Relaxed structures: Nb4CN

Films of Nb4CN with (010) faces were cut to different thicknesses. Each has the bulk's composition, and bare surfaces. Indices refer to the conventional cell of the ordered crystal (P21/m). On the hexagonal axes of the simpler crystal in which C and N aren't told apart, (010) is of the type {11-20}. The in-plane lattice was held at the bulk's, and all atoms relaxed.

Nb4CN (P21/m), relaxed in PBEsol:
{"group": "P2_1/m", "cell": {"a": 4.877, "b": 3.11, "c": 10.782, "beta": 90.05}, "sites": [["C", "2e", 0.4989, 0.25, 0.6251], ["N", "2e", 0.4985, 0.75, 0.8743], ["Nb", "2e", 0.2493, 0.75, 0.7099], ["Nb", "2e", 0.2511, 0.25, 0.458], ["Nb", "2e", 0.2531, 0.25, 0.9588], ["Nb", "2e", 0.2546, 0.75, 0.2068]]}

The (010) surface of Nb4CN (P21/m), 4.7 Å film, relaxed in r2SCAN:
18
Lattice="10.8424 0.0054 0 -0.0089 4.9199 0 0 0 16.1091" pbc="T T F"
C 4.114 2.33 6.533
Nb 7.817 1.444 6.593
N 9.432 2.583 6.586
Nb 5.769 3.54 6.556
Nb 2.424 1.109 6.771
Nb 0.24 3.75 6.797
Nb 5.068 1.062 8.055
Nb 10.382 1.291 8.055
N 1.377 2.446 8.055
C 6.753 2.484 8.055
Nb 3.185 3.599 8.055
Nb 8.422 3.928 8.055
Nb 2.424 1.109 9.338
Nb 0.24 3.75 9.313
Nb 7.817 1.444 9.516
N 9.432 2.583 9.524
C 4.114 2.33 9.576
Nb 5.769 3.54 9.553

The (010) surface of Nb4CN (P21/m), 4.7 Å film, relaxed in PBEsol:
18
Lattice="10.7806 0.0091 0 -0.0072 4.8775 0 0 0 16.1091" pbc="T T F"
C 4.05 2.396 6.541
Nb 7.76 1.357 6.642
N 9.406 2.486 6.596
Nb 5.734 3.605 6.62
Nb 2.357 1.224 6.658
Nb 0.306 3.589 6.731
Nb 4.967 1.126 8.055
Nb 10.342 1.185 8.055
N 1.399 2.39 8.055
C 6.709 2.466 8.055
Nb 3.142 3.692 8.055
Nb 8.471 3.801 8.055
Nb 0.306 3.589 9.378
Nb 2.357 1.224 9.451
Nb 7.76 1.357 9.467
N 9.406 2.486 9.513
Nb 5.734 3.605 9.489
C 4.05 2.396 9.568

The (010) surface of Nb4CN (P21/m), 6.2 Å film, relaxed in r2SCAN:
24
Lattice="10.8424 0.0054 0 -0.0089 4.9199 0 0 0 17.6637" pbc="T T F"
C 4.088 2.426 6.527
Nb 5.783 3.622 6.547
Nb 2.435 1.172 6.556
Nb 7.868 1.359 6.634
N 9.513 2.519 6.633
Nb 0.304 3.744 6.751
N 1.441 2.359 7.935
Nb 5.026 1.197 8.02
Nb 10.502 1.214 8.009
C 6.755 2.497 8.049
Nb 3.121 3.667 7.987
Nb 8.505 3.79 8.05
Nb 2.328 1.135 9.614
C 4.079 2.429 9.614
Nb 5.808 3.729 9.644
Nb 7.712 1.258 9.677
N 9.392 2.567 9.729
Nb 0.332 3.711 9.655
Nb 10.529 1.182 10.913
N 1.32 2.406 11.031
Nb 2.966 3.566 11.03
Nb 5.05 1.303 11.117
C 6.746 2.5 11.137
Nb 8.399 3.753 11.107

The (010) surface of Nb4CN (P21/m), 6.2 Å film, relaxed in PBEsol:
24
Lattice="10.7806 0.0091 0 -0.0072 4.8775 0 0 0 17.6637" pbc="T T F"
C 4.043 2.413 6.541
Nb 2.335 1.239 6.626
Nb 7.784 1.314 6.624
N 9.425 2.471 6.586
Nb 5.737 3.596 6.575
Nb 0.312 3.608 6.691
Nb 4.968 1.199 8.035
Nb 10.384 1.209 8.017
Nb 3.108 3.659 8.019
Nb 8.481 3.713 8.032
N 1.374 2.424 8.051
C 6.721 2.452 8.055
Nb 2.292 1.174 9.632
Nb 7.666 1.228 9.645
C 4.052 2.435 9.609
N 9.399 2.462 9.613
Nb 0.389 3.677 9.646
Nb 5.805 3.688 9.628
Nb 10.462 1.279 10.973
Nb 2.99 3.573 11.039
Nb 8.439 3.647 11.038
Nb 5.036 1.29 11.088
N 1.348 2.416 11.078
C 6.731 2.473 11.123

The (010) surface of Nb4CN (P21/m), 7.8 Å film, relaxed in r2SCAN:
30
Lattice="10.8424 0.0054 0 -0.0089 4.9199 0 0 0 19.2183" pbc="T T F"
Nb 5.776 3.615 6.547
Nb 2.325 1.263 6.606
Nb 7.834 1.318 6.609
C 4.059 2.433 6.555
N 9.478 2.487 6.599
Nb 0.31 3.654 6.692
Nb 5.005 1.167 8.002
Nb 10.447 1.184 8.014
N 1.383 2.454 8.037
C 6.754 2.466 8.012
Nb 3.128 3.725 7.999
Nb 8.509 3.784 8.017
Nb 2.27 1.243 9.609
Nb 7.718 1.305 9.609
C 4.064 2.438 9.609
N 9.462 2.496 9.609
Nb 0.402 3.643 9.609
Nb 5.849 3.653 9.609
Nb 5.005 1.167 11.216
Nb 10.447 1.184 11.204
N 1.383 2.454 11.181
C 6.754 2.466 11.206
Nb 3.128 3.725 11.219
Nb 8.509 3.784 11.201
Nb 0.31 3.654 12.526
Nb 2.325 1.263 12.613
Nb 7.834 1.318 12.61
N 9.478 2.487 12.619
C 4.059 2.433 12.663
Nb 5.776 3.615 12.671

The (010) surface of Nb4CN (P21/m), 7.8 Å film, relaxed in PBEsol:
30
Lattice="10.7806 0.0091 0 -0.0072 4.8775 0 0 0 19.2183" pbc="T T F"
Nb 2.313 1.258 6.628
Nb 7.786 1.294 6.632
C 4.042 2.417 6.568
N 9.416 2.465 6.589
Nb 5.746 3.597 6.574
Nb 0.306 3.612 6.703
Nb 4.972 1.166 8.021
Nb 10.378 1.199 8.032
N 1.374 2.438 8.044
C 6.718 2.445 8.025
Nb 3.117 3.691 8.019
Nb 8.475 3.733 8.035
Nb 2.252 1.244 9.609
Nb 7.666 1.289 9.609
C 4.044 2.424 9.609
N 9.409 2.472 9.609
Nb 0.414 3.607 9.609
Nb 5.824 3.626 9.609
Nb 4.972 1.166 11.198
Nb 10.378 1.199 11.186
N 1.374 2.438 11.174
C 6.718 2.445 11.193
Nb 3.117 3.691 11.199
Nb 8.475 3.733 11.184
Nb 0.306 3.612 12.515
Nb 2.313 1.258 12.591
Nb 7.786 1.294 12.586
N 9.416 2.465 12.629
Nb 5.746 3.597 12.644
C 4.042 2.417 12.65

The (010) surface of Nb4CN (P21/m), 9.3 Å film, relaxed in r2SCAN:
36
Lattice="10.8424 0.0054 0 -0.0089 4.9199 0 0 0 20.7729" pbc="T T F"
Nb 5.8 3.612 6.545
Nb 2.328 1.259 6.604
Nb 7.828 1.323 6.61
C 4.064 2.443 6.551
N 9.494 2.481 6.629
Nb 0.325 3.676 6.702
Nb 5.007 1.177 7.995
Nb 10.464 1.171 8.004
N 1.381 2.461 8.044
C 6.764 2.465 8.041
Nb 3.129 3.726 7.987
Nb 8.518 3.776 8.017
Nb 2.285 1.217 9.603
Nb 7.721 1.272 9.611
C 4.07 2.443 9.585
N 9.458 2.494 9.617
Nb 0.405 3.677 9.632
Nb 5.844 3.678 9.596
Nb 10.428 1.249 11.14
Nb 4.989 1.247 11.177
N 1.375 2.431 11.156
C 6.764 2.482 11.188
Nb 3.113 3.654 11.162
Nb 8.549 3.708 11.17
C 4.069 2.46 12.732
N 9.452 2.465 12.729
Nb 2.315 1.15 12.756
Nb 7.704 1.199 12.785
Nb 5.827 3.748 12.777
Nb 0.369 3.755 12.769
Nb 10.509 1.25 14.071
N 1.339 2.444 14.143
Nb 5.033 1.314 14.228
C 6.769 2.482 14.222
Nb 3.006 3.603 14.163
Nb 8.505 3.667 14.169

The (010) surface of Nb4CN (P21/m), 9.3 Å film, relaxed in PBEsol:
36
Lattice="10.7806 0.0091 0 -0.0072 4.8775 0 0 0 20.7729" pbc="T T F"
Nb 2.311 1.259 6.627
Nb 7.783 1.295 6.639
C 4.045 2.423 6.567
N 9.425 2.458 6.596
Nb 5.761 3.595 6.579
Nb 0.315 3.614 6.708
Nb 4.967 1.174 8.023
Nb 10.383 1.194 8.031
Nb 3.118 3.691 8.014
Nb 8.491 3.719 8.039
N 1.372 2.444 8.06
C 6.725 2.44 8.053
Nb 2.256 1.224 9.605
Nb 7.664 1.258 9.615
C 4.047 2.43 9.588
N 9.409 2.465 9.608
Nb 0.418 3.635 9.629
Nb 5.824 3.647 9.596
Nb 10.355 1.252 11.144
Nb 4.949 1.24 11.177
N 1.364 2.422 11.165
C 6.726 2.456 11.185
Nb 3.109 3.629 11.158
Nb 8.517 3.663 11.168
Nb 2.283 1.168 12.734
C 4.049 2.447 12.72
N 9.401 2.443 12.713
Nb 0.39 3.693 12.742
Nb 7.656 1.195 12.759
Nb 5.806 3.713 12.75
Nb 10.459 1.273 14.065
Nb 2.991 3.592 14.134
Nb 8.462 3.627 14.146
Nb 5.013 1.292 14.194
N 1.348 2.429 14.177
C 6.729 2.464 14.206
